Trigonal Cu2CoNiF6 from first principles

The starting structure is that of LiNiF3 (R-3), with the Ni on one of its sites replaced by Co, and Li replaced by Cu.

VASP relaxed the atoms and the lattice in PBE+U, with PBE PAW potentials (F, Co, Ni_pv, Cu), a 520 eV cutoff, Gaussian smearing of 0.05 eV, U = 3.32 eV on Co d, U = 6.2 eV on Ni d and 5×5×5 k-points along the computed cell's own vectors. r2SCAN was run once at that geometry, with no U, from the same starting spins. The spins are collinear and spin–orbit coupling is left out, so no moment has an orbital part. An atom's moment is the part within a sphere round it, so the atoms' moments needn't add up to the cell's. In a test, such moments on V to Ni lay typically 0.2 to 0.4 μB from measured ordered moments. In a test, a search of spin orders like the one below ended with antiparallel spins for three in four known antiferromagnets, and with parallel ones for seven in eight ferromagnets.

Computing times, on virtual CPUs of a shared Intel Xeon server
Method | k-points | Work | Runs | Total CPU time
PBE+U (VASP) | 5×5×5 | 1 cell of 10 atoms, relaxed | 8 | 11 h
r2SCAN (VASP) | 5×5×5 | 1 cell of 10 atoms, fixed geometry | 1 | 43 min
A total includes any relaxation, mostly from another method's geometry, and further runs for band edges, spin states, other properties or references, whose cells and meshes can differ.

The PBE+U formation energy is against the pure elements, each relaxed by the same method but with no U on Co or Ni. It includes the fitted corrections of Wang et al. (2021) that the Materials Project uses: −0.462 eV for each F, −1.638 eV for each Co and −2.541 eV for each Ni. In a test on known compounds, such values lay typically 0.05 eV per atom from measured enthalpies, and over 0.18 in one case of ten. It doesn't show whether the crystal is stable against other compounds.

Property | Method and value
Net spin moment of the 10-atom cell | PBE+U gives 1.00 μB, r2SCAN gives 1.00 μB
Formation energy | PBE+U gives −1.808 eV/atom
Volume | PBE+U gives 11.86 Å³ per atom

In PBE+U the state given has antiparallel spins that don't cancel, and a gap at the computed k-points. Its spins started with sizes of 4 μB on Co and 3 μB on Ni. The crystal was first relaxed from a start with parallel spins, and two other patterns of signs were then tried at that geometry. The lower lay 21 meV per atom of Co or Ni below the first state, so it was relaxed in its turn and is the one given. The first had parallel spins, with a net moment of 5.00 μB for this cell. An order that wasn't tried may lie lower. The relaxation kept the symmetry of the atoms and their starting spins. Any distortions of under 0.02 Å were then averaged out.

The crystal is trigonal, R-3 (No. 148, hexagonal axes), with a = 5.429 Å, c = 13.938 Å. These and the sites are of the conventional cell, and the computed one has 10 atoms.

Element | Site | Position | Spin moment in PBE+U (μB) | Spin moment in r2SCAN (μB)
F | 18f | 0.0041, 0.3817, 0.2499 | 0.00 | 0.00
Co | 3a | 0, 0, 0 | 2.77 | 2.57
Ni | 3b | 0, 0, 1/2 | −1.83 | −1.73
Cu | 6c | 0, 0, 0.2500 | 0.01 | 0.09